TiMoH (Cm)

TiMoH was modelled from TiWH (Cm; itself made from V2H by substitution) by replacing W by Mo.

Method
Structure relaxed by PBEsol in a DFT program. Relaxed separately: the machine-learned potential PET-OMat-S and r2SCAN.

Computing times, on virtual CPUs of a shared Intel Xeon (Granite Rapids) server
Method | k-points | One run
PBEsol | 15×15×9 | 1.7 min on 1 CPU
r2SCAN | 15×15×9 | 81 s on 1 CPU
PET-OMat-S | n/a | under 1 s on 1 CPU
One run is the wall time to compute the 3-atom cell from scratch, at fixed geometry with those k-points, plus any analysis of its bands, orbitals and charges, which differs between methods.

The density of states is a broadened average over interpolated bands, and can be 20% or more from the value at the Fermi level itself.

Structure
data_TiMoH
_symmetry_space_group_name_H-M 'Cm'
_symmetry_Int_Tables_number 8
_cell_length_a 4.608
_cell_length_b 3.209
_cell_length_c 4.528
_cell_angle_alpha 90
_cell_angle_beta 90.36
_cell_angle_gamma 90
loop_
_atom_site_label
_atom_site_fract_x
_atom_site_fract_y
_atom_site_fract_z
H1 0.0779 0 0.0755
Ti1 0.7084 0 0.2251
Mo1 0.2137 0 0.6994

Properties
Property | Method and value
Formation energy (eV/atom) | PBEsol gives −0.210, PET-OMat-S gives −0.163, r2SCAN gives −0.176
Volume per atom (Å³) | PBEsol gives 11.16, PET-OMat-S gives 11.52, r2SCAN gives 11.43
Bulk modulus (GPa) | PET-OMat-S gives 170
Density of states within 0.4 eV of E_F (states/eV per atom) | PBEsol gives 0.63, r2SCAN gives 0.60

It has no band gap in PBEsol, and the states at the Fermi level are mainly Ti d and Mo d.

Stability
At 0 K, PET-OMat-S finds it unstable, with imaginary vibration in a supercell of 24 atoms (down to 77i cm⁻¹).